Crystal record: Ni2PtI9 (P3)

This crystal was derived from PdF3 (P321) by replacing Pd by Pt, then replacing F by I, then replacing 66.7% of the Pt by Ni in an ordered pattern.

Method
Structure relaxed by PBEsol in the program VASP. Also run on that structure: r2SCAN (GPAW). Relaxed separately: the machine-learned potential MACE-MPA-0.

Computing times, on virtual CPUs of a shared Intel Xeon server
Method | k-points | One run
PBEsol (VASP) | 5×5×3 | not given
r2SCAN (GPAW) | 5×5×3 | 28 min on 8 CPUs
MACE-MPA-0 | n/a | under 1 s on 1 CPU
PBEsol+DMFT (w2dynamics) | 6×6×4 | not given
One run is the wall time to compute the 12-atom cell from scratch, at fixed geometry with those k-points, plus any analysis of its bands, orbitals and charges, which differs between methods. DMFT's k-points and times are for primitive cells, which can have fewer atoms, and one run covers its bands and all the iterations of its loop.

A machine-learned potential finds that this structure, once disturbed, distorts and gains at least 75 meV per atom. PBEsol often misses the gap of magnetic compounds like this one. The formation energy's elemental references include the I2 molecule. The density of states is a broadened average over interpolated bands, and can be 20% or more from the value at the Fermi level itself. The spins were started parallel, and another order may lie lower.

Structure
The crystal is trigonal, P3 (No. 143), with a = 6.685 Å, c = 9.481 Å. Its sites are I 3d (0.6638, 0.0022, 0.493), 3d (0.0560, 0.3335, 0.179), 3d (0.3332, 0.0168, 0.826); Ni 1a (0, 0, 0), 1b (1/3, 2/3, 0.349); Pt 1c (2/3, 1/3, 0.657).

Properties
Formation energy (eV/atom): PBEsol gives −0.226, MACE-MPA-0 gives −0.165
Spin moment per atom (μB): PBEsol gives 0.06, r2SCAN gives 0.26
Volume per atom (Å³): PBEsol gives 30.58, MACE-MPA-0 gives 33.05
Density of states within 0.4 eV of E_F (states/eV per atom): PBEsol gives 0.93, r2SCAN gives 0.67

It has no band gap in PBEsol, and the states at the Fermi level are mainly I p and Ni d. Local-orbital PBEsol in the program SIESTA disagrees on the formation energy, giving −0.392 eV/atom. OFR2 in the program VASP has no result, as it failed a test of convergence. Dynamical mean-field theory (PBEsol+DMFT in w2dynamics; U = 8.9 eV and J = 0.93 eV on Ni d; a static U of 3 eV on I p) describes the paramagnet at 600 K. Such results depend on U and J, and some true Mott insulators stay metals. The paramagnet is a Fermi liquid. It has a mass enhancement of 1.4 and no large unscreened d moment.

Stability
At 0 K, MACE-MPA-0 finds a vibration that is very soft or unstable.